Relaxed structures: WGe2

In WGe2, one W atom in 9 was replaced by Na, Mg or Sc. All runs used one cell of 27 atoms, in which the atoms and the lattice relaxed.

Na substituting for W in WGe2 (I4/mmm), 1 in 9, relaxed in r2SCAN:
{"group": "I4/mmm", "cell": {"a": 10.03, "c": 8.267}, "sites": [["Ge", "4e", 0, 0, 0.3428], ["Ge", "16m", 0.1715, 0.1715, 0.1619], ["Ge", "16n", 0, 0.3324, 0.3373], ["Na", "2a", 0, 0, 0], ["W", "8h", 0.1659, 0.1659, 0.5], ["W", "8i", 0, 0.335, 0]]}

Na substituting for W in WGe2 (I4/mmm), 1 in 9, relaxed in PBEsol:
{"group": "I4/mmm", "cell": {"a": 9.971, "c": 8.271}, "sites": [["Ge", "4e", 0, 0, 0.3422], ["Ge", "16m", 0.1709, 0.1709, 0.1625], ["Ge", "16n", 0, 0.3325, 0.337], ["Na", "2a", 0, 0, 0], ["W", "8h", 0.1661, 0.1661, 0.5], ["W", "8i", 0, 0.3353, 0]]}

Na substituting for W in WGe2 (I4/mmm), 1 in 9, relaxed in r2SCAN+SOC:
{"group": "I4/mmm", "cell": {"a": 10.031, "c": 8.268}, "sites": [["Ge", "4e", 0, 0, 0.3427], ["Ge", "16m", 0.1714, 0.1714, 0.1619], ["Ge", "16n", 0, 0.3324, 0.3373], ["Na", "2a", 0, 0, 0], ["W", "8h", 0.1658, 0.1658, 0.5], ["W", "8i", 0, 0.3351, 0]]}

Na substituting for W in WGe2 (I4/mmm), 1 in 9, relaxed in HSE06:
{"group": "I4/mmm", "cell": {"a": 9.996, "c": 8.254}, "sites": [["Ge", "4e", 0, 0, 0.3428], ["Ge", "16m", 0.1713, 0.1713, 0.162], ["Ge", "16n", 0, 0.3323, 0.3372], ["Na", "2a", 0, 0, 0], ["W", "8h", 0.166, 0.166, 0.5], ["W", "8i", 0, 0.3346, 0]]}

Mg substituting for W in WGe2 (I4/mmm), 1 in 9, relaxed in r2SCAN:
{"group": "I4/mmm", "cell": {"a": 10.017, "c": 8.256}, "sites": [["Ge", "4e", 0, 0, 0.3416], ["Ge", "16m", 0.1711, 0.1711, 0.1631], ["Ge", "16n", 0, 0.3325, 0.3374], ["Mg", "2a", 0, 0, 0], ["W", "8h", 0.1665, 0.1665, 0.5], ["W", "8i", 0, 0.3339, 0]]}

Mg substituting for W in WGe2 (I4/mmm), 1 in 9, relaxed in PBEsol:
{"group": "I4/mmm", "cell": {"a": 9.964, "c": 8.259}, "sites": [["Ge", "4e", 0, 0, 0.3413], ["Ge", "16m", 0.1708, 0.1708, 0.1637], ["Ge", "16n", 0, 0.3325, 0.337], ["Mg", "2a", 0, 0, 0], ["W", "8h", 0.1666, 0.1666, 0.5], ["W", "8i", 0, 0.334, 0]]}

Mg substituting for W in WGe2 (I4/mmm), 1 in 9, relaxed in r2SCAN+SOC:
{"group": "I4/mmm", "cell": {"a": 10.021, "c": 8.252}, "sites": [["Ge", "4e", 0, 0, 0.3414], ["Ge", "16m", 0.1711, 0.1711, 0.1631], ["Ge", "16n", 0, 0.3325, 0.3373], ["Mg", "2a", 0, 0, 0], ["W", "8h", 0.1664, 0.1664, 0.5], ["W", "8i", 0, 0.3341, 0]]}

Mg substituting for W in WGe2 (I4/mmm), 1 in 9, relaxed in HSE06:
{"group": "I4/mmm", "cell": {"a": 9.987, "c": 8.243}, "sites": [["Ge", "4e", 0, 0, 0.3415], ["Ge", "16m", 0.1711, 0.1711, 0.1633], ["Ge", "16n", 0, 0.3325, 0.3372], ["Mg", "2a", 0, 0, 0], ["W", "8h", 0.1666, 0.1666, 0.5], ["W", "8i", 0, 0.3336, 0]]}

Sc substituting for W in WGe2 (I4/mmm), 1 in 9, relaxed in r2SCAN:
{"group": "I4/mmm", "cell": {"a": 10.019, "c": 8.249}, "sites": [["Ge", "4e", 0, 0, 0.3397], ["Ge", "16m", 0.1704, 0.1704, 0.1627], ["Ge", "16n", 0, 0.3324, 0.3378], ["Sc", "2a", 0, 0, 0], ["W", "8h", 0.1669, 0.1669, 0.5], ["W", "8i", 0, 0.3345, 0]]}

Sc substituting for W in WGe2 (I4/mmm), 1 in 9, relaxed in PBEsol:
{"group": "I4/mmm", "cell": {"a": 9.96, "c": 8.248}, "sites": [["Ge", "4e", 0, 0, 0.3388], ["Ge", "16m", 0.1698, 0.1698, 0.1631], ["Ge", "16n", 0, 0.3325, 0.3373], ["Sc", "2a", 0, 0, 0], ["W", "8h", 0.167, 0.167, 0.5], ["W", "8i", 0, 0.3345, 0]]}

Sc substituting for W in WGe2 (I4/mmm), 1 in 9, relaxed in r2SCAN+SOC:
{"group": "I4/mmm", "cell": {"a": 10.021, "c": 8.249}, "sites": [["Ge", "4e", 0, 0, 0.3396], ["Ge", "16m", 0.1704, 0.1704, 0.1627], ["Ge", "16n", 0, 0.3324, 0.3377], ["Sc", "2a", 0, 0, 0], ["W", "8h", 0.1668, 0.1668, 0.5], ["W", "8i", 0, 0.3345, 0]]}

Sc substituting for W in WGe2 (I4/mmm), 1 in 9, relaxed in HSE06:
{"group": "I4/mmm", "cell": {"a": 9.991, "c": 8.233}, "sites": [["Ge", "4e", 0, 0, 0.3394], ["Ge", "16m", 0.1705, 0.1705, 0.1628], ["Ge", "16n", 0, 0.3323, 0.3377], ["Sc", "2a", 0, 0, 0], ["W", "8h", 0.1668, 0.1668, 0.5], ["W", "8i", 0, 0.3343, 0]]}
